Relaxed structures: GeSn2N4

In GeSn2N4, a fraction x of the Ge atoms was replaced by Hf. Every composition used one cell of 14 atoms with 2 of these sites, and the atoms and the lattice relaxed.

GeSn2N4 (P21/m), relaxed in SCAN (VASP):
{"group": "P2_1/m", "cell": {"a": 8.553, "b": 3.317, "c": 8.626, "beta": 119.22}, "sites": [["Ge", "2e", 0.4121, 0.75, 0.2414], ["N", "2e", 0.0175, 0.75, 0.3252], ["N", "2e", 0.3233, 0.75, 0.9976], ["N", "2e", 0.3412, 0.25, 0.2979], ["N", "2e", 0.3437, 0.25, 0.6691], ["Sn", "2e", 0.1714, 0.25, 0.4039], ["Sn", "2e", 0.2523, 0.25, 0.8463]]}

HfGeSn4N8 (Pm), relaxed in r2SCAN (VASP):
{"group": "Pm", "cell": {"a": 8.533, "b": 3.392, "c": 8.731, "beta": 118.04}, "sites": [["Ge", "1a", 0.1697, 0, 0.4261], ["Hf", "1b", 0.8404, 0.5, 0.5757], ["N", "1a", 0.3085, 0, 0.3136], ["N", "1a", 0.3263, 0, 0.6595], ["N", "1a", 0.7133, 0, 0.0159], ["N", "1a", 0.9773, 0, 0.6673], ["N", "1b", 0.0365, 0.5, 0.3677], ["N", "1b", 0.3034, 0.5, 0.983], ["N", "1b", 0.6588, 0.5, 0.3206], ["N", "1b", 0.6675, 0.5, 0.675], ["Sn", "1a", 0.238, 0, 0.839], ["Sn", "1a", 0.5931, 0, 0.7486], ["Sn", "1b", 0.3956, 0.5, 0.2462], ["Sn", "1b", 0.7716, 0.5, 0.1617]]}

HfGeSn4N8 (Pm), relaxed in SCAN (VASP):
{"group": "Pm", "cell": {"a": 8.571, "b": 3.388, "c": 8.737, "beta": 118.46}, "sites": [["Ge", "1a", 0.1692, 0, 0.4228], ["Hf", "1b", 0.8395, 0.5, 0.5793], ["N", "1a", 0.3127, 0, 0.3153], ["N", "1a", 0.3254, 0, 0.6587], ["N", "1a", 0.7083, 0, 0.0157], ["N", "1a", 0.9765, 0, 0.6671], ["N", "1b", 0.0368, 0.5, 0.3626], ["N", "1b", 0.3051, 0.5, 0.9831], ["N", "1b", 0.6612, 0.5, 0.3235], ["N", "1b", 0.668, 0.5, 0.6768], ["Sn", "1a", 0.2384, 0, 0.8382], ["Sn", "1a", 0.5913, 0, 0.7482], ["Sn", "1b", 0.3979, 0.5, 0.2467], ["Sn", "1b", 0.7697, 0.5, 0.1621]]}

HfSn2N4 (P21/m), relaxed in PBEsol (VASP):
{"group": "P2_1/m", "cell": {"a": 8.34, "b": 3.458, "c": 8.794, "beta": 115.62}, "sites": [["Hf", "2e", 0.1439, 0.25, 0.4434], ["N", "2e", 0.0021, 0.25, 0.6368], ["N", "2e", 0.2875, 0.25, 0.3024], ["N", "2e", 0.289, 0.75, 0.9815], ["N", "2e", 0.3555, 0.25, 0.677], ["Sn", "2e", 0.2507, 0.25, 0.8469], ["Sn", "2e", 0.3777, 0.75, 0.2408]]}

HfSn2N4 (P21/m), relaxed in SCAN (VASP):
{"group": "P2_1/m", "cell": {"a": 8.356, "b": 3.46, "c": 8.779, "beta": 115.65}, "sites": [["Hf", "2e", 0.1483, 0.25, 0.4432], ["N", "2e", 0.0046, 0.75, 0.3633], ["N", "2e", 0.2818, 0.75, 0.9815], ["N", "2e", 0.2968, 0.25, 0.3087], ["N", "2e", 0.3521, 0.25, 0.6799], ["Sn", "2e", 0.2425, 0.25, 0.8462], ["Sn", "2e", 0.3823, 0.75, 0.2422]]}
